Relaxed structures: HgZnSSe

Biaxial strain was applied to HgZnSSe in the (0001) plane. Positive strain is tensile. Indices refer to the conventional cell of the ordered crystal (P3m1). The atoms and the rest of the lattice relaxed, so that the only stress is the imposed one.

HgZnSSe (P3m1), relaxed in r2SCAN (our DFT code):
{"group": "P3m1", "cell": {"a": 4.043, "c": 6.834}, "sites": [["Hg", "1a", 0, 0, 0.5234], ["S", "1a", 0, 0, 0.892], ["Se", "1c", "2/3", "1/3", 0.3461], ["Zn", "1c", "2/3", "1/3", 0.9886]]}

HgZnSSe (P3m1), relaxed in AM05 (VASP):
{"group": "P3m1", "cell": {"a": 4.043, "c": 6.793}, "sites": [["Hg", "1a", 0, 0, 0.5222], ["S", "1a", 0, 0, 0.8921], ["Se", "1c", "2/3", "1/3", 0.3479], ["Zn", "1c", "2/3", "1/3", 0.9878]]}

HgZnSSe (P3m1), relaxed in optPBE-vdW (VASP):
{"group": "P3m1", "cell": {"a": 4.11, "c": 6.969}, "sites": [["Hg", "1a", 0, 0, 0.5235], ["S", "1a", 0, 0, 0.8923], ["Se", "1c", "2/3", "1/3", 0.3456], ["Zn", "1c", "2/3", "1/3", 0.9885]]}

HgZnSSe (P3m1), +1% biaxial strain in the (0001) plane, relaxed in r2SCAN (our DFT code):
{"group": "P3m1", "cell": {"a": 4.083, "c": 6.787}, "sites": [["Hg", "1a", 0, 0, 0.5209], ["S", "1a", 0, 0, 0.8933], ["Se", "1c", "2/3", "1/3", 0.3481], ["Zn", "1c", "2/3", "1/3", 0.9877]]}

HgZnSSe (P3m1), +1% biaxial strain in the (0001) plane, relaxed in PBEsol (our DFT code):
{"group": "P3m1", "cell": {"a": 4.057, "c": 6.729}, "sites": [["Hg", "1a", 0, 0, 0.521], ["S", "1a", 0, 0, 0.8934], ["Se", "1c", "2/3", "1/3", 0.349], ["Zn", "1c", "2/3", "1/3", 0.9865]]}

HgZnSSe (P3m1), +1% biaxial strain in the (0001) plane, relaxed in AM05 (VASP):
{"group": "P3m1", "cell": {"a": 4.083, "c": 6.747}, "sites": [["Hg", "1a", 0, 0, 0.5197], ["S", "1a", 0, 0, 0.8933], ["Se", "1c", "2/3", "1/3", 0.3499], ["Zn", "1c", "2/3", "1/3", 0.9871]]}

HgZnSSe (P3m1), +1% biaxial strain in the (0001) plane, relaxed in optPBE-vdW (VASP):
{"group": "P3m1", "cell": {"a": 4.152, "c": 6.921}, "sites": [["Hg", "1a", 0, 0, 0.5212], ["S", "1a", 0, 0, 0.8936], ["Se", "1c", "2/3", "1/3", 0.3476], ["Zn", "1c", "2/3", "1/3", 0.9877]]}

HgZnSSe (P3m1), +2% biaxial strain in the (0001) plane, relaxed in r2SCAN (our DFT code):
{"group": "P3m1", "cell": {"a": 4.124, "c": 6.74}, "sites": [["Hg", "1a", 0, 0, 0.5185], ["S", "1a", 0, 0, 0.8945], ["Se", "1c", "2/3", "1/3", 0.3502], ["Zn", "1c", "2/3", "1/3", 0.9869]]}

HgZnSSe (P3m1), +2% biaxial strain in the (0001) plane, relaxed in PBEsol (our DFT code):
{"group": "P3m1", "cell": {"a": 4.097, "c": 6.681}, "sites": [["Hg", "1a", 0, 0, 0.5185], ["S", "1a", 0, 0, 0.8947], ["Se", "1c", "2/3", "1/3", 0.3511], ["Zn", "1c", "2/3", "1/3", 0.9857]]}

HgZnSSe (P3m1), +2% biaxial strain in the (0001) plane, relaxed in AM05 (VASP):
{"group": "P3m1", "cell": {"a": 4.124, "c": 6.702}, "sites": [["Hg", "1a", 0, 0, 0.5173], ["S", "1a", 0, 0, 0.8944], ["Se", "1c", "2/3", "1/3", 0.352], ["Zn", "1c", "2/3", "1/3", 0.9864]]}

HgZnSSe (P3m1), +2% biaxial strain in the (0001) plane, relaxed in optPBE-vdW (VASP):
{"group": "P3m1", "cell": {"a": 4.193, "c": 6.873}, "sites": [["Hg", "1a", 0, 0, 0.5189], ["S", "1a", 0, 0, 0.8947], ["Se", "1c", "2/3", "1/3", 0.3496], ["Zn", "1c", "2/3", "1/3", 0.9869]]}

HgZnSSe (P3m1), +3% biaxial strain in the (0001) plane, relaxed in r2SCAN (our DFT code):
{"group": "P3m1", "cell": {"a": 4.164, "c": 6.694}, "sites": [["Hg", "1a", 0, 0, 0.516], ["S", "1a", 0, 0, 0.8956], ["Se", "1c", "2/3", "1/3", 0.3522], ["Zn", "1c", "2/3", "1/3", 0.9862]]}

HgZnSSe (P3m1), +3% biaxial strain in the (0001) plane, relaxed in PBEsol (our DFT code):
{"group": "P3m1", "cell": {"a": 4.138, "c": 6.635}, "sites": [["Hg", "1a", 0, 0, 0.5159], ["S", "1a", 0, 0, 0.896], ["Se", "1c", "2/3", "1/3", 0.3532], ["Zn", "1c", "2/3", "1/3", 0.9849]]}

HgZnSSe (P3m1), +3% biaxial strain in the (0001) plane, relaxed in AM05 (VASP):
{"group": "P3m1", "cell": {"a": 4.164, "c": 6.658}, "sites": [["Hg", "1a", 0, 0, 0.5148], ["S", "1a", 0, 0, 0.8955], ["Se", "1c", "2/3", "1/3", 0.354], ["Zn", "1c", "2/3", "1/3", 0.9858]]}

HgZnSSe (P3m1), +3% biaxial strain in the (0001) plane, relaxed in optPBE-vdW (VASP):
{"group": "P3m1", "cell": {"a": 4.234, "c": 6.827}, "sites": [["Hg", "1a", 0, 0, 0.5165], ["S", "1a", 0, 0, 0.8958], ["Se", "1c", "2/3", "1/3", 0.3515], ["Zn", "1c", "2/3", "1/3", 0.9862]]}

HgZnSSe (P3m1), +3% biaxial strain in the (0001) plane, other dimensions held, relaxed in r2SCAN (our DFT code):
{"group": "P3m1", "cell": {"a": 4.164, "c": 6.834}, "sites": [["Hg", "1a", 0, 0, 0.5177], ["S", "1a", 0, 0, 0.8929], ["Se", "1c", "2/3", "1/3", 0.3507], ["Zn", "1c", "2/3", "1/3", 0.9887]]}

HgZnSSe (P3m1), +3% biaxial strain in the (0001) plane, other dimensions held, relaxed in PBEsol (our DFT code):
{"group": "P3m1", "cell": {"a": 4.138, "c": 6.778}, "sites": [["Hg", "1a", 0, 0, 0.5177], ["S", "1a", 0, 0, 0.8929], ["Se", "1c", "2/3", "1/3", 0.3517], ["Zn", "1c", "2/3", "1/3", 0.9876]]}

HgZnSSe (P3m1), +3% biaxial strain in the (0001) plane, other dimensions held, relaxed in AM05 (VASP):
{"group": "P3m1", "cell": {"a": 4.164, "c": 6.793}, "sites": [["Hg", "1a", 0, 0, 0.5165], ["S", "1a", 0, 0, 0.8928], ["Se", "1c", "2/3", "1/3", 0.3526], ["Zn", "1c", "2/3", "1/3", 0.9881]]}

HgZnSSe (P3m1), +3% biaxial strain in the (0001) plane, other dimensions held, relaxed in optPBE-vdW (VASP):
{"group": "P3m1", "cell": {"a": 4.234, "c": 6.969}, "sites": [["Hg", "1a", 0, 0, 0.5181], ["S", "1a", 0, 0, 0.8931], ["Se", "1c", "2/3", "1/3", 0.3501], ["Zn", "1c", "2/3", "1/3", 0.9887]]}
